V4Fe4BiSb3 (P-43m)

This crystal was modelled from VFeSb (F-43m) by replacing 25% of the Sb by Bi in an ordered pattern.

How was it computed?
Our DFT code relaxed the cell in r2SCAN, with our DFT code's soft PAW datasets, plane waves to 500 eV, Gaussian smearing of 0.02 eV. A copy was also relaxed with PBEsol (our DFT code) and the machine-learned potential SevenNet-0.

Computing times, on virtual CPUs of a shared Intel Xeon (Granite Rapids) server
Method | k-points | One run
r2SCAN (our DFT code) | 4×4×4 | 1.7 min on 1 CPU
r2SCAN (VASP) | 4×4×4 | not given
PBEsol (our DFT code) | 4×4×4 | 56 s on 1 CPU
TPSS (VASP) | 4×4×4 | not given
SevenNet-0 | n/a | under 1 s on 1 CPU
One run is the wall time to compute the 12-atom cell from scratch, at fixed geometry with those k-points, plus any analysis of its bands, orbitals and charges, which differs between methods.

The properties listed below are for a state with no moment on Fe. Spin-orbit coupling is left out of the properties listed below, though the crystal holds Bi.

Where are the atoms?
The crystal is cubic (P-43m). Its primitive cell in extended XYZ format, in Å:
12
Lattice="-5.7862 0 0 0 0 5.7862 0 5.7862 0" pbc="T T T"
V 0 0 0
V 0 2.893 2.893
V -2.893 2.893 0
V -2.893 0 2.893
Fe -1.428 4.358 4.358
Fe -1.428 1.428 1.428
Fe -4.358 1.428 4.358
Fe -4.358 4.358 1.428
Bi -2.893 2.893 2.893
Sb -2.893 0 0
Sb 0 0 2.893
Sb 0 2.893 0

What is known of its stability?
At 0 K, PBEsol finds no imaginary vibration at the zone centre. Its r2SCAN energy of mixing from VFeSb and VFeBi in the F-43m structure is +4 meV/atom.

What does the calculation predict?
Property | Method and value
Band gap (eV) | r2SCAN gives 0.56, PBEsol gives 0.27
Formation energy (eV/atom) | r2SCAN gives 0.009, PBEsol gives −0.155, SevenNet-0 gives −0.015
Volume per atom (Å³) | r2SCAN gives 16.14, PBEsol gives 15.88, SevenNet-0 gives 16.74
Bulk modulus (GPa) | r2SCAN gives 169, PBEsol gives 173, SevenNet-0 gives 113

In r2SCAN the gap is indirect; the valence edge is mainly Fe d and V d; the conduction edge is mainly V d.